Relaxed structures: In3Ga2Sb5

Films of In3Ga2Sb5 with (100) faces were cut to different thicknesses. Each has the bulk's composition, and bare surfaces. Indices refer to the conventional cell of the ordered crystal (C2). On the cubic axes of the simpler crystal in which Ga and In aren't told apart, (100) is of the type {310}. The in-plane lattice was held at the bulk's, and all atoms relaxed.

The (100) surface of In3Ga2Sb5 (C2), 5.0 Å film, relaxed in PBEsol (VASP):
10
Lattice="6.3609 0 0 0 10.0271 0 0 0 17.1182" pbc="T T F"
Sb 1.863 2.982 6.967
In 1.498 5.91 7.113
Sb 3.647 7.718 8.024
Ga 0.049 7.897 8.194
Sb 1.671 0.02 8.559
In 4.888 5.034 8.559
Ga 0.049 2.17 8.924
Sb 3.647 2.349 9.095
In 1.498 4.157 10.005
Sb 1.863 7.085 10.151

The (100) surface of In3Ga2Sb5 (C2), 10.1 Å film, relaxed in PBEsol (VASP):
20
Lattice="6.3609 0 0 0 10.0271 0 0 0 22.1477" pbc="T T F"
Sb 1.765 5.351 6.582
Sb 3.815 3.42 7.173
Ga 4.324 0.009 8.195
In 2.276 7.608 8.151
Sb 0.866 0.03 8.441
In 5.932 4.89 8.43
In 2.594 2.17 9.423
Sb 4.621 7.117 9.683
Ga 6.124 9.124 10.699
Sb 1.078 4.143 10.752
Sb 4.259 0.93 11.396
Ga 2.943 5.977 11.448
Sb 1.441 7.984 12.464
In 5.774 2.903 12.725
In 2.751 0.184 13.718
Sb 4.046 5.044 13.706
Ga 1.143 5.065 13.953
In 5.457 7.493 13.996
Sb 0.634 1.653 14.975
Sb 4.946 9.75 15.566

The (100) surface of In3Ga2Sb5 (C2), 15.1 Å film, relaxed in PBEsol (VASP):
30
Lattice="6.3609 0 0 0 10.0271 0 0 0 27.1772" pbc="T T F"
Sb 1.698 5.333 6.548
Sb 3.771 3.411 7.255
Ga 4.266 0.437 7.591
In 2.263 7.676 8.027
Sb 0.81 0.088 8.36
In 5.884 4.957 8.447
In 2.592 2.077 9.543
Sb 4.445 7.095 9.725
Ga 5.972 9.131 10.539
Sb 1.058 4.125 10.682
Sb 4.355 0.987 11.501
Ga 2.685 6.076 11.508
Sb 1.121 8.044 12.43
In 5.807 3.076 12.717
In 2.717 0.04 13.589
Sb 4.011 5.054 13.589
In 5.807 7.031 14.46
Sb 1.121 2.063 14.747
Ga 2.685 4.032 15.669
Sb 4.355 9.121 15.677
Sb 1.058 5.982 16.495
Ga 5.972 0.976 16.638
Sb 4.445 3.012 17.452
In 2.592 8.03 17.635
In 5.884 5.15 18.73
Sb 0.81 10.02 18.817
In 2.263 2.431 19.151
Ga 4.266 9.671 19.586
Sb 3.771 6.696 19.922
Sb 1.698 4.774 20.63

The (100) surface of In3Ga2Sb5 (C2), 20.1 Å film, relaxed in PBEsol (VASP):
40
Lattice="6.3609 0 0 0 10.0271 0 0 0 32.2067" pbc="T T F"
Sb 1.671 5.33 6.545
Sb 3.751 3.407 7.245
Ga 4.238 0.412 7.606
In 2.222 7.674 8.025
Sb 0.768 0.076 8.391
In 5.859 4.956 8.45
In 2.563 2.079 9.525
Sb 4.41 7.099 9.713
Ga 5.93 9.116 10.571
Sb 1.051 4.132 10.68
Sb 4.307 0.989 11.493
Ga 2.681 6.082 11.518
Sb 1.082 8.014 12.454
In 5.774 3.075 12.684
In 2.652 0.041 13.569
Sb 4.024 5.071 13.592
In 5.826 7.025 14.553
Sb 1.046 2.056 14.74
Ga 2.612 4.029 15.587
Sb 4.32 9.152 15.633
Ga 5.793 1.085 16.62
Sb 1.14 5.989 16.573
Sb 4.226 3.058 17.467
In 2.646 8.116 17.654
Sb 0.844 0.043 18.615
In 5.832 5.072 18.638
In 2.594 2.038 19.522
Sb 4.262 7.126 19.753
Sb 1.126 4.124 20.713
Ga 5.862 9.059 20.688
Sb 4.232 0.982 21.526
Ga 2.75 6.025 21.635
Sb 1.23 8.042 22.494
In 5.743 3.035 22.682
In 2.678 0.157 23.757
Sb 3.949 5.038 23.815
In 5.403 7.467 24.182
Ga 1.057 4.702 24.601
Sb 0.571 1.706 24.961
Sb 4.852 9.811 25.661
